Relaxed structures: HfFeSb

In HfFeSb, every Hf atom was replaced by Sc or Nb. Each began in the structure of HfFeSb, and the atoms and the lattice relaxed within its symmetry.

HfFeSb (P63mc), spin-polarized, relaxed in TM (VASP):
{"group": "P6_3mc", "cell": {"a": 4.303, "c": 6.508}, "sites": [["Fe", "2b", "1/3", "2/3", 0.1562], ["Hf", "2a", 0, 0, 0.4988], ["Sb", "2b", "1/3", "2/3", 0.7526]]}

ScFeSb (P63mc), spin-polarized, relaxed in TM (VASP) (doubtful):
{"group": "P6_3mc", "cell": {"a": 4.367, "c": 6.588}, "sites": [["Fe", "2b", "1/3", "2/3", 0.1657], ["Sb", "2b", "1/3", "2/3", 0.7557], ["Sc", "2a", 0, 0, 0.4861]]}

NbFeSb (P63mc), relaxed in TM (VASP):
{"group": "P6_3mc", "cell": {"a": 4.207, "c": 6.458}, "sites": [["Fe", "2b", "1/3", "2/3", 0.1417], ["Nb", "2a", 0, 0, 0.0111], ["Sb", "2b", "1/3", "2/3", 0.7547]]}

NbFeSb (P63mc), held on the lattice of HfFeSb, relaxed in PBEsol (VASP):
{"group": "P6_3mc", "cell": {"a": 4.285, "c": 6.578}, "sites": [["Fe", "2b", "1/3", "2/3", 0.1347], ["Nb", "2a", 0, 0, 0.0183], ["Sb", "2b", "1/3", "2/3", 0.7546]]}

NbFeSb (P63mc), held on the lattice of HfFeSb, relaxed in TM (VASP):
{"group": "P6_3mc", "cell": {"a": 4.303, "c": 6.508}, "sites": [["Fe", "2b", "1/3", "2/3", 0.1395], ["Nb", "2a", 0, 0, 0.0146], ["Sb", "2b", "1/3", "2/3", 0.7535]]}
